Relaxed structures: GeSi3O8

The Si and Ge atoms of GeSi3O8 were arranged in different patterns on the sites that they share. All patterns used one cell of 24 atoms with 8 of these sites, and the atoms and the lattice relaxed.

GeSi3O8 (P312), P312 order with 50% unlike pairs, unstable to distortion according to a learned potential, relaxed in PBEsol (VASP):
{"group": "P312", "cell": {"a": 5.083, "c": 17.508}, "sites": [["Ge", "2i", "2/3", "1/3", 0.3438], ["O", "1a", 0, 0, 0], ["O", "1b", 0, 0, 0.5], ["O", "2i", "2/3", "1/3", 0.2457], ["O", "6l", 0.3204, 0.0415, 0.6232], ["O", "6l", 0.3334, 0.0843, 0.1228], ["Si", "2g", 0, 0, 0.092], ["Si", "2g", 0, 0, 0.408], ["Si", "2i", "2/3", "1/3", 0.1537]]}

GeSi3O8 (P321), unstable to distortion according to a learned potential, relaxed in PBEsol (VASP):
{"group": "P321", "cell": {"a": 5.083, "c": 17.507}, "sites": [["Ge", "2d", "1/3", "2/3", 0.721], ["O", "2d", "1/3", "2/3", 0.1229], ["O", "2d", "1/3", "2/3", 0.6229], ["O", "3e", 0, 0.4178, 0], ["O", "3f", 0, 0.4175, 0.5], ["O", "6g", 0.013, 0.6253, 0.2461], ["Si", "2d", "1/3", "2/3", 0.0309], ["Si", "2d", "1/3", "2/3", 0.2149], ["Si", "2d", "1/3", "2/3", 0.5309]]}

GeSi3O8 (P312), P312 order with 38% unlike pairs, unstable to distortion according to a learned potential, relaxed in PBEsol (VASP):
{"group": "P312", "cell": {"a": 5.084, "c": 17.508}, "sites": [["Ge", "2i", "2/3", "1/3", 0.4018], ["O", "1e", "2/3", "1/3", 0], ["O", "1f", "2/3", "1/3", 0.5], ["O", "2g", 0, 0, 0.2457], ["O", "6l", 0.3204, 0.0415, 0.3688], ["O", "6l", 0.3333, 0.0846, 0.8772], ["Si", "2g", 0, 0, 0.1537], ["Si", "2g", 0, 0, 0.3377], ["Si", "2i", "2/3", "1/3", 0.092]]}
